Relaxed structures: In4PAs3

The amount of S in strained In4PAs3 was varied, by putting it in place of one As atom (site 2 of 2) in cells of 32 and 16 atoms. In each cell the atoms and the lattice normal to the strained plane relaxed.

In4PAs3 (Pmm2), under +3.6% of biaxial strain in the (001) plane, relaxed in PBE (VASP):
{"group": "Pmm2", "cell": {"a": 4.492, "b": 8.998, "c": 5.879}, "sites": [["As", "1a", 0, 0, 0.2487], ["As", "2h", 0.5, 0.2532, 0.7499], ["In", "1c", 0.5, 0, 0.5032], ["In", "1d", 0.5, 0.5, 0.4884], ["In", "2g", 0, 0.2569, 0.0045], ["P", "1b", 0, 0.5, 0.2509]]}

S substituting for As (site 2 of 2) in In4PAs3 (Pmm2), under +3.6% of biaxial strain in the (001) plane, 8.33% S, relaxed in PBE (VASP):
{"group": "Fmm2", "cell": {"a": 17.967, "b": 17.995, "c": 11.792}, "sites": [["As", "4a", 0, 0, 0.6246], ["As", "8d", 0.2497, 0, 0.1228], ["As", "16e", 0.1239, 0.1269, 0.3739], ["As", "16e", 0.1253, 0.1257, 0.876], ["In", "8c", 0, 0.1284, 0.503], ["In", "8c", 0, 0.1301, 0.0012], ["In", "8d", 0.1252, 0, 0.7512], ["In", "8d", 0.126, 0, 0.2523], ["In", "16e", 0.1251, 0.2495, 0.7443], ["In", "16e", 0.2494, 0.1285, 0.502], ["P", "8b", 0.25, 0.25, 0.1254], ["P", "8c", 0, 0.25, 0.6269], ["S", "4a", 0, 0, 0.125]]}

S substituting for As (site 2 of 2) in In4PAs3 (Pmm2), under +3.6% of biaxial strain in the (001) plane, 16.7% S, relaxed in PBE (VASP):
16
Lattice="-4.4917 0 5.8965 4.4917 0 5.8965 0 8.9977 0" pbc="T T T"
In 0 2.328 0.018
In 0 6.669 0.018
S 0 0 1.466
P 0 4.499 1.516
As -2.231 2.264 4.419
As 2.231 2.264 4.419
As -2.231 6.734 4.419
As 2.231 6.734 4.419
In 0 2.326 5.933
In 0 6.672 5.933
As 0 0 7.314
P 0 4.499 7.375
In -2.222 4.499 8.791
In 2.222 4.499 8.791
In -2.215 0 8.859
In 2.215 0 8.859
